Relaxed structures: BaMnZn2

In BaMnZn2, the spins of the Mn atoms were started parallel, alternating in sign from one plane of Mn to the next, or absent. Indices refer to the conventional cell of the ordered crystal (P4/mmm). The atoms, the lattice and the sizes of the moments relaxed in each state.

BaMnZn2 (P4/mmm), spins alternating (001) planes, relaxed in PBE (GPAW):
{"group": "P4/mmm", "cell": {"a": 3.413, "c": 7.556}, "sites": [["Ba", "1b", 0, 0, 0.5], ["Mn", "1a", 0, 0, 0], ["Zn", "2h", 0.5, 0.5, 0.1712]]}

BaMnZn2 (started in P4/mmm), spins alternating (100) planes, relaxed in PBE (GPAW):
{"group": "Pmmm", "cell": {"a": 3.406, "b": 3.423, "c": 7.583}, "sites": [["Ba", "1c", 0, 0, 0.5], ["Mn", "1a", 0, 0, 0], ["Zn", "2t", 0.5, 0.5, 0.1699]]}

BaMnZn2 (P4/mmm), spins alternating (110) planes, relaxed in PBE (GPAW):
{"group": "P4/mmm", "cell": {"a": 3.442, "c": 7.528}, "sites": [["Ba", "1b", 0, 0, 0.5], ["Mn", "1a", 0, 0, 0], ["Zn", "2h", 0.5, 0.5, 0.1723]]}

BaMnZn2 (P4/mmm), no spin, relaxed in PBE (GPAW):
{"group": "P4/mmm", "cell": {"a": 3.251, "c": 7.539}, "sites": [["Ba", "1b", 0, 0, 0.5], ["Mn", "1a", 0, 0, 0], ["Zn", "2h", 0.5, 0.5, 0.1635]]}
